Crystal record: NbWMn2 (P4/mmm)

This crystal was derived from NbWCr2 (Fm-3m) by replacing Cr by Mn, then rearranging the Nb and W atoms into a pattern of space group P4/mmm.

Method
The geometry is from r2SCAN (our DFT code, 500 eV cutoff) under symmetry constraints. Single-point runs followed with the hybrid HSE06 (our DFT code). Values from PBEsol (our DFT code) follow a separate relaxation.

Computing times, on virtual CPUs of a shared AMD EPYC server
Method | k-points | One run
r2SCAN (our DFT code) | 5×5×5 | 66 s on 1 CPU
r2SCAN (VASP) | 5×5×5 | not given
PBEsol (our DFT code) | 5×5×5 | 41 s on 1 CPU
r2SCAN (our DFT code, second run) | 5×5×5 | 43 s on 1 CPU
HSE06 (our DFT code) | 5×5×5 | 2.1 min on 8 CPUs
One run is the wall time to compute the 16-atom cell from scratch, at fixed geometry with those k-points, plus any analysis of its bands, orbitals and charges, which differs between methods.

The properties listed below are for a state with no moment on Mn. The formation energy's elemental references include antiferromagnetic fcc Mn. HSE06 tends to make a metal's bands too wide and its moments too large, so a GGA is often nearer to measurement. The density of states is a broadened average over interpolated bands, and can be 20% or more from the value at the Fermi level itself. The k-mesh alone can make changes of about 3% in the density of states, so its trend here is hardly resolved.

Structure
The crystal is tetragonal, P4/mmm (No. 123), with a = 6.019 Å, c = 6.033 Å. Its sites are Mn 8r (0.250, 0.250, 0.246); Nb 1a (0, 0, 0), 2e (0, 1/2, 1/2), 1d (1/2, 1/2, 1/2); W 1c (1/2, 1/2, 0), 2f (0, 1/2, 0), 1b (0, 0, 1/2).

Stability
At 0 K, PBEsol finds no imaginary vibration at the zone centre. In r2SCAN it is unstable against its elements.

Properties
Formation energy (eV/atom): r2SCAN gives 0.146, PBEsol gives −0.030
Volume per atom (Å³): r2SCAN gives 13.66, PBEsol gives 13.41
Bulk modulus (GPa): PBEsol gives 277
Density of states within 0.4 eV of E_F (states/eV per atom): r2SCAN gives 0.76, HSE06 gives 0.43, PBEsol gives 1.24
Shear modulus (GPa): PBEsol gives 93
Debye temperature from elasticity (K): PBEsol gives 393

It has no band gap in r2SCAN, and the states at the Fermi level are mainly Mn d and W d. It has none in HSE06 either.